Relaxed structures: TiTaO4

The Ti and Ta atoms of TiTaO4 were arranged in different patterns on the sites that they share. All patterns used one cell of 24 atoms with 8 of these sites, and the atoms and the lattice relaxed.

TiTaO4 (Pnc2), spin-polarized, relaxed in r2SCAN (VASP):
{"group": "Pnc2", "cell": {"a": 5.119, "b": 4.702, "c": 5.619}, "sites": [["O", "4c", 0.1764, 0.2218, 0.6208], ["O", "4c", 0.3429, 0.7283, 0.8809], ["Ta", "2b", 0.5, 0, 0.6703], ["Ti", "2a", 0, 0, 0.3414]]}

TiTaO4 (P21212), spin-polarized, relaxed in r2SCAN (VASP):
{"group": "P2_12_12", "cell": {"a": 4.675, "b": 5.125, "c": 5.615}, "sites": [["O", "4c", 0.224, 0.6601, 0.375], ["O", "4c", 0.2303, 0.1699, 0.1202], ["Ta", "2b", 0, 0.5, 0.1097], ["Ti", "2a", 0, 0, 0.4098]]}

TiTaO4 (P21212), spin-polarized, relaxed in PBEsol (VASP):
{"group": "P2_12_12", "cell": {"a": 4.641, "b": 5.061, "c": 5.627}, "sites": [["O", "4c", 0.2298, 0.6642, 0.3736], ["O", "4c", 0.2301, 0.1648, 0.1227], ["Ta", "2b", 0, 0.5, 0.1094], ["Ti", "2a", 0, 0, 0.4091]]}

TiTaO4 (P2/c), spin-polarized, relaxed in r2SCAN (VASP):
{"group": "P2/c", "cell": {"a": 4.708, "b": 5.658, "c": 5.062, "beta": 91.1}, "sites": [["O", "4g", 0.2347, 0.3765, 0.9096], ["O", "4g", 0.2768, 0.1179, 0.4184], ["Ta", "2f", 0.5, 0.1686, 0.75], ["Ti", "2e", 0, 0.3556, 0.25]]}

TiTaO4 (P2/c), spin-polarized, relaxed in PBEsol (VASP):
{"group": "P2/c", "cell": {"a": 4.67, "b": 5.644, "c": 5.03, "beta": 91.33}, "sites": [["O", "4g", 0.2339, 0.3767, 0.9143], ["O", "4g", 0.2739, 0.1179, 0.415], ["Ta", "2f", 0.5, 0.1667, 0.75], ["Ti", "2e", 0, 0.3575, 0.25]]}
